Computed properties of Zr3NbO8 (R-3m)

This crystal was modelled from Zr3TiO8 (R-3m; itself made from ZrO2 by substitution) by replacing Ti by Nb.

VASP relaxed the cell in PBEsol, with PBE PAW potentials (O, Zr_sv, Nb_sv), a 520 eV cutoff, Gaussian smearing of 0.1 eV. A copy was also relaxed with the machine-learned potential SevenNet-0.

Computing times, on virtual CPUs of a shared server
Method | k-points | One run
PBEsol (VASP) | 9×9×9 | 4.7 min on 2 CPUs
SevenNet-0 | n/a | under 1 s on 1 CPU
One run is the wall time to compute the 12-atom cell from scratch, at fixed geometry with those k-points, plus any analysis of its bands, orbitals and charges, which differs between methods.

A machine-learned potential finds that this structure, once disturbed, distorts and gains at least 26 meV per atom. The density of states is a broadened average over interpolated bands, and can be 20% or more from the value at the Fermi level itself. The orbitals' densities at the program's own Fermi level add up to more than the PBEsol density of states. Two such values in three are over 10% too low, and some by half.

The crystal is trigonal (R-3m). Its primitive cell in extended XYZ format, in Å:
12
Lattice="-1.7824 3.0871 0 1.7824 3.0871 0 -1.7824 -1.029 -11.6192" pbc="T T T"
O -1.782 3.087 -10.878
O 0 2.058 -9.415
O -1.782 1.029 -7.934
O -1.782 3.087 -6.463
O 0 2.058 -5.156
O 0 4.116 -3.685
O -1.782 3.087 -2.204
O 0 2.058 -0.742
Nb -1.782 1.029 -5.81
Zr 0 0 0
Zr -1.782 3.087 -8.676
Zr 0 2.058 -2.943

Method | Formation energy (eV/atom) | Volume per atom (Å³) | Bulk modulus (GPa) | Density of states within 0.4 eV of E_F (states/eV per atom)
PBEsol | −3.244 | 10.66 | n/a | 0.32
SevenNet-0 | −3.059 | 11.20 | 218 | n/a

It has no band gap in PBEsol, and the states at the Fermi level are mainly Nb d.

At 0 K, SevenNet-0 finds it unstable, with imaginary vibration in a supercell of 48 atoms (down to 165i cm⁻¹).